Relaxed structures: Co3O4

In Co3O4, every Co atom was replaced by Fe, Ni or Cu. Each began in the structure of Co3O4, and the atoms and the lattice relaxed within its symmetry.

Ni3O4 (Fd-3m), spin-polarized, relaxed in PBEsol (doubtful):
{"group": "Fd-3m", "origin": 2, "cell": {"a": 8.029}, "sites": [["Ni", "8a", 0.125, 0.125, 0.125], ["Ni", "16d", 0, 0, 0.5], ["O", "32e", 0.0102, 0.0102, 0.7398]]}

Cu3O4 (Fd-3m), spin-polarized, relaxed in PBEsol:
{"group": "Fd-3m", "origin": 2, "cell": {"a": 8.198}, "sites": [["Cu", "8a", 0.125, 0.125, 0.125], ["Cu", "16d", 0, 0, 0.5], ["O", "32e", 0.0093, 0.0093, 0.7407]]}

Cu3O4 (Fd-3m), held on the lattice of Co3O4, spin-polarized, relaxed in PBEsol:
{"group": "Fd-3m", "origin": 2, "cell": {"a": 7.975}, "sites": [["Cu", "8a", 0.125, 0.125, 0.125], ["Cu", "16d", 0, 0, 0.5], ["O", "32e", 0.0085, 0.0085, 0.7415]]}
